Crystal record: Nb4Co4InGa (P4/m)

This crystal was modelled from Nb2Co2In (P4/mbm) by making a 1 + 1 superlattice of In and Ga (100) planes (on the ordered crystal's own axes).

Method
The geometry is from r2SCAN (VASP, 450 eV cutoff) under symmetry constraints. Single-point runs followed with N12 (VASP). Values from PBEsol (VASP) and the machine-learned potential MACE-MPA-0 follow a separate relaxation.

Computing times, on virtual CPUs of a shared Intel Xeon server
Method | k-points | One run
r2SCAN (VASP) | 11×5×5 | not given
r2SCAN (GPAW) | 11×5×5 | 3.8 min on 8 CPUs
PBEsol (VASP) | 11×5×5 | not given
N12 (VASP) | 11×5×5 | not given
MACE-MPA-0 | n/a | under 1 s on 1 CPU
One run is the wall time to compute the 10-atom cell from scratch, at fixed geometry with those k-points, plus any analysis of its bands, orbitals and charges, which differs between methods.

A machine-learned potential finds that this structure, once disturbed, distorts and gains at least 14 meV per atom. The properties listed below are for a state with no moment on Co. N12 is a nonseparable gradient functional of the Minnesota family, fitted to molecules and solids. The density of states is a broadened average over interpolated bands, and can be 20% or more from the value at the Fermi level itself.

Structure
{"space_group": "P4/m (No. 83)", "abc_angstrom": [6.907, 6.907, 3.076], "angles": [90, 90, 90], "sites": [["Co", "4k", 0.1251, 0.3708, 0.5], ["Nb", "4j", 0.3154, 0.1591, 0], ["Ga", "1b", 0, 0, 0.5], ["In", "1d", 0.5, 0.5, 0.5]]}

Stability
At 0 K, MACE-MPA-0 finds it unstable, with imaginary vibration in a supercell of 20 atoms (down to 134i cm⁻¹).

Properties
Property | r2SCAN | PBEsol | MACE-MPA-0 | N12
Formation energy (eV/atom) | −0.137 | −0.229 | −0.190 | n/a
Volume per atom (Å³) | 14.68 | 14.41 | 14.98 | n/a
Bulk modulus (GPa) | n/a | n/a | 187 | n/a
Density of states within 0.4 eV of E_F (states/eV per atom) | 0.62 | 0.66 | n/a | 0.69

It has no band gap in r2SCAN, and the states at the Fermi level are mainly Co d and Nb d.